Computed properties of Ta3Mo2Rh (P4/mmm)

The starting structure is a calculated one from the Open Quantum Materials Database.

Structure relaxed by r2SCAN in the program VASP. Also run on that structure: RPA@r2SCAN (VASP). Relaxed separately: PBEsol (VASP) and the machine-learned potential SevenNet-l3i5.

Computing times, on virtual CPUs of a shared Intel Xeon server
Method | k-points | One run
r2SCAN (VASP) | 13×13×4 | not given
r2SCAN (GPAW) | 13×13×4 | 4.3 min on 8 CPUs
PBEsol (VASP) | 13×13×4 | not given
MS-PBEl (VASP) | 13×13×4 | not given
RPA@r2SCAN (VASP) | n/a | not given
SevenNet-l3i5 | n/a | under 1 s on 1 CPU
PBEsol+DMFT (w2dynamics) | 12×12×4 | not given
One run is the wall time to compute the 6-atom cell from scratch, at fixed geometry with those k-points, plus any analysis of its bands, orbitals and charges, which differs between methods. The RPA's time for a cell covers about twenty starts of its program, on the primitive cell and several k-meshes, which count as one run. DMFT's k-points and times are for primitive cells, which can have fewer atoms, and one run covers its bands and all the iterations of its loop.

The RPA's numerical error is about 5 meV per atom in a crystal with a clear gap and 15 in one without, or at times three times that, so it doesn't resolve smaller differences. The density of states is a broadened average over interpolated bands, and can be 20% or more from the value at the Fermi level itself.

The crystal is tetragonal, P4/mmm (No. 123), with a = 3.218 Å, c = 9.548 Å. Its sites are Mo 2h (1/2, 1/2, 0.171); Rh 1d (1/2, 1/2, 1/2); Ta 1a (0, 0, 0), 2g (0, 0, 0.330).

Property | Method and value
Formation energy (eV/atom) | r2SCAN gives −0.311, PBEsol gives −0.282, RPA@r2SCAN gives −0.290, SevenNet-l3i5 gives −0.329
Volume per atom (Å³) | r2SCAN gives 16.48, PBEsol gives 16.15, SevenNet-l3i5 gives 16.68
Bulk modulus (GPa) | SevenNet-l3i5 gives 235
Density of states at E_F (states/eV per atom) | r2SCAN gives 0.62, PBEsol gives 0.66

It has no band gap in r2SCAN, and the states at the Fermi level are mainly Mo d and Ta d. Dynamical mean-field theory (PBEsol+DMFT in w2dynamics; U = 3.2 eV and J = 0.53 eV on Mo d; U = 4.5 eV and J = 0.67 eV on Rh d) describes the paramagnet at 600 K. Such results depend on U and J. The paramagnet is a Fermi liquid. It has a mass enhancement of 1.1 and no large unscreened d moment.

At 0 K, SevenNet-l3i5 finds no imaginary vibration in a supercell of 24 atoms.